HoCrB3C (Pbam)

The starting structure is that of GdFeB4 (Pbam), with Gd replaced by Ho, Fe replaced by Cr, and the B on one of its sites replaced by C.

Method
VASP relaxed the atoms and the lattice in PBE, with PBE PAW potentials (B, C, Cr_pv, Ho_3), a 520 eV cutoff, Gaussian smearing of 0.1 eV and 5×3×8 k-points along the computed cell's own vectors. The spins are collinear and spin–orbit coupling is left out, so no moment has an orbital part. An atom's moment is the part within a sphere round it, so the atoms' moments needn't add up to the cell's.

Computing times, on virtual CPUs of a shared server
Method | k-points | Work | Runs | Total CPU time
PBE (VASP) | 5×3×8 | 1 cell of 24 atoms, relaxed | 5 | 2.3 h
A total includes any relaxation, mostly from another method's geometry, and further runs for band edges, spin states, other properties or references, whose cells and meshes can differ.

The 4f electrons of Ho are frozen in the core, as in Ho³⁺, so no computed moment includes theirs. By Hund's rules the free ion has 10 μB, from spin and orbit together, and a crystal's field can lower that. The PBE formation energy is against the pure elements, each relaxed by the same method, and has no fitted corrections. In a test on known compounds, such values lay typically 0.05 eV per atom from measured enthalpies, and over 0.18 in one case of ten. It doesn't show whether the crystal is stable against other compounds.

Structure
The crystal is orthorhombic, Pbam (No. 55), with a = 5.724 Å, b = 11.069 Å, c = 3.546 Å. These and the sites are of the conventional cell, and the computed one has 24 atoms.

Element | Site | Position | Spin moment in PBE, without the 4f electrons of Ho (μB)
B | 4g | 0.1448, 0.0332, 0 | 0.00
B | 4g | 0.0328, 0.3142, 0 | 0.00
B | 4g | 0.2258, 0.1862, 0 | 0.00
C | 4g | 0.1093, 0.4570, 0 | 0.00
Cr | 4h | 0.3774, 0.0836, 1/2 | 0.00
Ho | 4h | 0.3807, 0.3491, 1/2 | 0.00

Results
Net spin moment of the 24-atom cell, without the 4f electrons of Ho: PBE gives 0.00 μB
Formation energy: PBE gives −0.476 eV/atom
Volume: PBE gives 9.36 Å³ per atom

In PBE the state given has no atom with a moment of 0.1 μB or more, and no gap or one of under 0.1 eV. Its spins started with sizes of 3 μB on Cr. The crystal was first relaxed from a start with parallel spins, and two other patterns of signs were then tried at that geometry. Both ended with much the same moments as the first. An order that wasn't tried may lie lower. The relaxation kept the symmetry of the atoms and their starting spins. Any distortions of under 0.02 Å were then averaged out.